Relaxed structures: MnFe3PtNi3

In MnFe3PtNi3, every Fe atom was replaced by Co or Pd. Each began in the structure of MnFe3PtNi3, and the atoms and the lattice relaxed within its symmetry.

MnFe3PtNi3 (P-4m2), spin-polarized, relaxed in r2SCAN (VASP):
{"group": "P-4m2", "cell": {"a": 3.557, "c": 7.646}, "sites": [["Fe", "1c", 0.5, 0.5, 0.5], ["Fe", "2g", 0, 0.5, 0.7584], ["Mn", "1a", 0, 0, 0], ["Ni", "1b", 0.5, 0.5, 0], ["Ni", "2g", 0, 0.5, 0.2416], ["Pt", "1d", 0, 0, 0.5]]}

MnPd3PtNi3 (P-4m2), spin-polarized, relaxed in r2SCAN (VASP) (doubtful):
{"group": "P-4m2", "cell": {"a": 3.769, "c": 7.54}, "sites": [["Mn", "1a", 0, 0, 0], ["Ni", "1b", 0.5, 0.5, 0], ["Ni", "2g", 0, 0.5, 0.2392], ["Pd", "1c", 0.5, 0.5, 0.5], ["Pd", "2g", 0, 0.5, 0.7644], ["Pt", "1d", 0, 0, 0.5]]}

MnPd3PtNi3 (P-4m2), held on the lattice of MnFe3PtNi3, spin-polarized, relaxed in PBEsol (Quantum ESPRESSO) (doubtful):
{"group": "P-4m2", "cell": {"a": 3.554, "c": 7.224}, "sites": [["Mn", "1a", 0, 0, 0], ["Ni", "1b", 0.5, 0.5, 0], ["Ni", "2g", 0, 0.5, 0.2333], ["Pd", "1c", 0.5, 0.5, 0.5], ["Pd", "2g", 0, 0.5, 0.7672], ["Pt", "1d", 0, 0, 0.5]]}

MnPd3PtNi3 (P-4m2), held on the lattice of MnFe3PtNi3, spin-polarized, relaxed in r2SCAN (VASP) (doubtful):
{"group": "P-4m2", "cell": {"a": 3.557, "c": 7.646}, "sites": [["Mn", "1a", 0, 0, 0], ["Ni", "1b", 0.5, 0.5, 0], ["Ni", "2g", 0, 0.5, 0.2374], ["Pd", "1c", 0.5, 0.5, 0.5], ["Pd", "2g", 0, 0.5, 0.7644], ["Pt", "1d", 0, 0, 0.5]]}
